Relaxed structures: OsAl

The outermost plane of Os on both faces of a (110) film of OsAl was replaced by Fe, Ru or Ir. The film has 10 atoms in its cell. They relaxed, at the in-plane lattice that an earlier step gave it.

A (110) film of OsAl, about 11 Å thick, relaxed in PBEsol (our DFT code):
10
Lattice="2.9946 0 0 0 4.2349 0 0 0 21.4716" pbc="T T F"
Al 1.497 0 6.423
Os 0 2.117 6.578
Os 0 0 8.618
Al 1.497 2.117 8.649
Al 1.497 0 10.736
Os 0 2.117 10.736
Al 1.497 2.117 12.823
Os 0 0 12.853
Os 0 2.117 14.893
Al 1.497 0 15.049

A (110) film of OsAl, about 11 Å thick, relaxed in r2SCAN (our DFT code):
10
Lattice="2.9946 0 0 0 4.2349 0 0 0 21.4716" pbc="T T F"
Al 1.497 0 6.456
Os 0 2.117 6.543
Os 0 0 8.625
Al 1.497 2.117 8.632
Al 1.497 0 10.736
Os 0 2.117 10.736
Os 0 0 12.847
Al 1.497 2.117 12.84
Os 0 2.117 14.929
Al 1.497 0 15.015

A (110) film of OsAl, about 11 Å thick, with Fe for the outermost Os, spin-polarized, relaxed in PBEsol (our DFT code):
10
Lattice="2.9946 0 0 0 4.2349 0 0 0 21.626" pbc="T T F"
Al 1.497 0 6.526
Fe 0 2.117 6.755
Os 0 0 8.598
Al 1.497 2.117 8.771
Al 1.497 0 10.813
Os 0 2.117 10.813
Al 1.497 2.117 12.855
Os 0 0 13.027
Fe 0 2.117 14.871
Al 1.497 0 15.1

A (110) film of OsAl, about 11 Å thick, with Fe for the outermost Os, spin-polarized, relaxed in r2SCAN (our DFT code):
10
Lattice="2.9946 0 0 0 4.2349 0 0 0 21.626" pbc="T T F"
Al 1.497 0 6.486
Fe 0 2.117 6.669
Os 0 0 8.561
Al 1.497 2.117 8.8
Al 1.497 0 10.813
Os 0 2.117 10.813
Al 1.497 2.117 12.826
Os 0 0 13.065
Fe 0 2.117 14.957
Al 1.497 0 15.14

A (110) film of OsAl, about 11 Å thick, with Ru for the outermost Os, relaxed in PBEsol (our DFT code):
10
Lattice="2.9946 0 0 0 4.2349 0 0 0 21.626" pbc="T T F"
Al 1.497 0 6.581
Ru 0 2.117 6.644
Os 0 0 8.722
Al 1.497 2.117 8.695
Al 1.497 0 10.813
Os 0 2.117 10.813
Os 0 0 12.904
Al 1.497 2.117 12.93
Al 1.497 0 15.045
Ru 0 2.117 14.982

A (110) film of OsAl, about 11 Å thick, with Ru for the outermost Os, relaxed in OFR2 (VASP):
10
Lattice="2.9946 0 0 0 4.2349 0 0 0 21.626" pbc="T T F"
Al 1.497 0 6.596
Ru 0 2.117 6.636
Os 0 0 8.723
Al 1.497 2.117 8.694
Al 1.497 0 10.813
Os 0 2.117 10.813
Os 0 0 12.903
Al 1.497 2.117 12.932
Al 1.497 0 15.03
Ru 0 2.117 14.99

A (110) film of OsAl, about 11 Å thick, with Ru for the outermost Os, relaxed in r2SCAN (our DFT code):
10
Lattice="2.9946 0 0 0 4.2349 0 0 0 21.626" pbc="T T F"
Al 1.497 0 6.599
Ru 0 2.117 6.617
Os 0 0 8.722
Al 1.497 2.117 8.684
Al 1.497 0 10.813
Os 0 2.117 10.813
Os 0 0 12.904
Al 1.497 2.117 12.942
Al 1.497 0 15.027
Ru 0 2.117 15.009

A (110) film of OsAl, about 11 Å thick, with Ir for the outermost Os, relaxed in PBEsol (our DFT code):
10
Lattice="2.9946 0 0 0 4.2349 0 0 0 21.626" pbc="T T F"
Al 1.497 0 6.546
Ir 0 2.117 6.654
Os 0 0 8.735
Al 1.497 2.117 8.697
Al 1.497 0 10.813
Os 0 2.117 10.813
Os 0 0 12.891
Al 1.497 2.117 12.929
Ir 0 2.117 14.972
Al 1.497 0 15.08

A (110) film of OsAl, about 11 Å thick, with Ir for the outermost Os, relaxed in r2SCAN (our DFT code):
10
Lattice="2.9946 0 0 0 4.2349 0 0 0 21.626" pbc="T T F"
Al 1.497 0 6.558
Ir 0 2.117 6.632
Os 0 0 8.728
Al 1.497 2.117 8.69
Al 1.497 0 10.813
Os 0 2.117 10.813
Os 0 0 12.898
Al 1.497 2.117 12.936
Ir 0 2.117 14.994
Al 1.497 0 15.068
